Relaxed structures: KBS2

Films of KBS2 were cut with (11-20) or (10-11) faces. Each has the bulk's composition, and bare surfaces. The in-plane lattice was held at the bulk's, and all atoms relaxed.

KBS2 (R-3c), relaxed in HSE06 (VASP):
{"group": "R-3c", "cell": {"a": 15.698, "c": 8.642}, "sites": [["B", "18e", 0, 0.114, 0.75], ["K", "18e", 0, 0.4522, 0.75], ["S", "18e", 0, 0.1185, 0.25], ["S", "18e", 0, 0.2265, 0.75]]}

KBS2 (R-3c), relaxed in PBEsol (VASP):
{"group": "R-3c", "cell": {"a": 15.522, "c": 8.401}, "sites": [["B", "18e", 0, 0.1155, 0.75], ["K", "18e", 0, 0.4521, 0.75], ["S", "18e", 0, 0.12, 0.25], ["S", "18e", 0, 0.2297, 0.75]]}

KBS2 (R-3c), relaxed in r2SCAN (VASP):
{"group": "R-3c", "cell": {"a": 15.617, "c": 8.469}, "sites": [["B", "18e", 0, 0.1152, 0.75], ["K", "18e", 0, 0.4508, 0.75], ["S", "18e", 0, 0.1193, 0.25], ["S", "18e", 0, 0.2284, 0.75]]}

The (11-20) surface of KBS2 (R-3c), 7.8 Å film, relaxed in HSE06 (VASP):
24
Lattice="8.6423 0 0 -2.8808 9.0655 0 0 0 20.1295" pbc="T T F"
S 5.041 4.533 6.623
K 2.893 2.419 6.753
K -1.453 6.646 6.753
S 0.72 4.533 8.072
S 0.37 1.458 8.187
S 1.071 7.607 8.187
B 5.041 4.533 8.381
B 0.485 2.998 9.052
B 0.955 6.068 9.052
S 4.783 2.939 9.252
S 5.3 6.126 9.252
K 6.482 0 9.572
K 2.161 0 10.557
S 0.462 2.939 10.877
S 0.978 6.126 10.877
B 4.806 2.998 11.078
B 5.276 6.068 11.078
B 0.72 4.533 11.748
S 4.691 1.458 11.943
S 5.392 7.607 11.943
S 5.041 4.533 12.057
K 7.214 2.419 13.376
K 2.869 6.646 13.376
S 0.72 4.533 13.507

The (11-20) surface of KBS2 (R-3c), 7.8 Å film, relaxed in PBEsol (VASP):
24
Lattice="8.402 0 0 -2.8007 8.9614 0 0 0 20.1295" pbc="T T F"
S 4.901 4.481 6.799
K 3.072 2.1 6.863
K -1.672 6.861 6.863
S 0.7 4.481 7.863
S 0.354 1.376 8.023
S 1.046 7.585 8.023
B 4.901 4.481 8.557
B 0.473 2.949 8.857
B 0.928 6.013 8.857
S 4.644 2.89 9.445
S 5.158 6.071 9.445
K 6.301 0 9.635
K 2.1 0 10.494
S 0.443 2.89 10.685
S 0.957 6.071 10.685
B 4.674 2.949 11.273
B 5.129 6.013 11.273
B 0.7 4.481 11.572
S 4.555 1.376 12.106
S 5.247 7.585 12.106
S 4.901 4.481 12.266
K 7.273 2.1 13.267
S 0.7 4.481 13.33
K 2.529 6.861 13.267

The (11-20) surface of KBS2 (R-3c), 7.8 Å film, relaxed in r2SCAN (VASP):
24
Lattice="8.4693 0 0 -2.8231 9.0165 0 0 0 20.1295" pbc="T T F"
K 3.089 2.11 6.829
S 4.94 4.508 6.791
K -1.678 6.907 6.829
S 0.706 4.508 7.87
S 0.347 1.403 8.023
S 1.064 7.614 8.023
B 4.94 4.508 8.547
B 0.47 2.972 8.86
B 0.942 6.045 8.86
S 4.661 2.919 9.439
S 5.22 6.097 9.439
K 6.352 0 9.634
K 2.117 0 10.495
S 0.426 2.919 10.691
S 0.985 6.097 10.691
B 4.704 2.972 11.27
B 5.176 6.045 11.27
B 0.706 4.508 11.582
S 4.582 1.403 12.106
S 5.299 7.614 12.106
S 4.94 4.508 12.259
K 7.324 2.11 13.3
S 0.706 4.508 13.338
K 2.557 6.907 13.3

The (10-11) surface of KBS2 (R-3c), 10.7 Å film, relaxed in HSE06 (VASP):
36
Lattice="9.5121 0.0215 0 -3.4678 8.8575 0 0 0 23.3934" pbc="T T F"
S 2.605 6.892 6.488
S 5.595 6.469 7.124
B 4.078 7.495 7.194
K 6.606 3.554 7.896
K 1.659 4.276 7.938
S 7.5 0.321 7.961
B -2.504 7.07 8.078
S -1.089 6.03 8.278
K 0.872 8.492 8.516
B 9.016 0.866 8.802
S -2.413 8.741 8.834
S -0.51 2.404 9.65
S 4.144 3.011 9.899
B 4.144 4.534 10.801
S 2.599 5.503 10.8
K -0.605 5.375 11.465
K 1.719 1.224 11.697
S 5.657 5.039 11.697
B 2.648 7.088 11.697
S 1.187 8.082 11.697
K 6.517 1.885 11.928
B 5.572 6.632 12.592
S 4.105 7.715 12.593
S -2.523 7.17 13.494
S -0.197 2.864 13.743
S 2.722 2.333 14.559
B 1.259 3.423 14.592
K 0.691 8.226 14.877
S 5.73 2.095 15.115
B 4.243 3.03 15.315
S 1.211 5.033 15.432
K 8.369 0.181 15.456
K 7.387 4.701 15.498
B 2.794 5.608 16.199
S 4.304 4.573 16.269
S 2.814 7.2 16.906

The (10-11) surface of KBS2 (R-3c), 10.7 Å film, relaxed in PBEsol (VASP):
36
Lattice="9.3888 0.0007 0 -3.4419 8.7352 0 0 0 23.3934" pbc="T T F"
S 2.489 6.782 6.552
S 5.475 6.322 7.223
B 3.964 7.361 7.289
K 6.523 3.466 7.968
K 1.632 4.179 7.988
S 7.364 0.3 8.086
B -2.481 6.951 8.15
S -1.054 5.915 8.335
K 0.824 8.393 8.575
B 8.898 0.859 8.892
S -2.375 8.636 8.884
S -0.493 2.423 9.739
S 4.079 2.895 9.903
B 4.084 4.429 10.799
S 2.542 5.408 10.784
K -0.592 5.285 11.478
K 1.717 1.186 11.697
S 5.6 4.935 11.697
B 2.583 6.989 11.697
S 1.118 7.986 11.697
K 6.446 1.832 11.915
B 5.515 6.531 12.594
S 4.038 7.607 12.61
S -2.449 7.098 13.491
S -0.244 2.789 13.654
S 2.675 2.262 14.51
B 1.213 3.36 14.502
K 0.631 8.11 14.819
S 5.69 2.031 15.058
B 4.203 2.978 15.243
S 1.17 4.992 15.308
K 8.291 0.168 15.406
K 7.305 4.615 15.425
B 2.743 5.567 16.105
S 4.264 4.542 16.171
S 2.741 7.152 16.841

The (10-11) surface of KBS2 (R-3c), 10.7 Å film, relaxed in r2SCAN (VASP):
36
Lattice="9.4481 0.003 0 -3.4615 8.7911 0 0 0 23.3934" pbc="T T F"
S 2.515 6.839 6.515
S 5.488 6.353 7.228
B 3.981 7.402 7.275
K 6.564 3.462 7.911
K 1.637 4.211 7.964
S 7.405 0.279 8.092
B -2.515 6.978 8.141
S -1.081 5.952 8.301
K 0.811 8.461 8.552
B 8.943 0.841 8.891
S -2.412 8.662 8.883
S -0.497 2.41 9.72
S 4.11 2.929 9.902
B 4.112 4.463 10.797
S 2.567 5.443 10.789
K -0.596 5.303 11.468
K 1.749 1.18 11.697
S 5.629 4.973 11.697
B 2.608 7.03 11.697
S 1.144 8.027 11.697
K 6.501 1.853 11.925
B 5.548 6.572 12.596
S 4.07 7.65 12.604
S -2.474 7.133 13.492
S -0.219 2.819 13.673
S 2.71 2.311 14.51
B 1.241 3.402 14.502
K 0.618 8.177 14.841
S 5.72 2.067 15.092
B 4.24 3.024 15.253
S 1.199 5.04 15.302
K 8.337 0.176 15.43
K 7.378 4.658 15.482
B 2.765 5.617 16.119
S 4.294 4.599 16.166
S 2.752 7.186 16.879
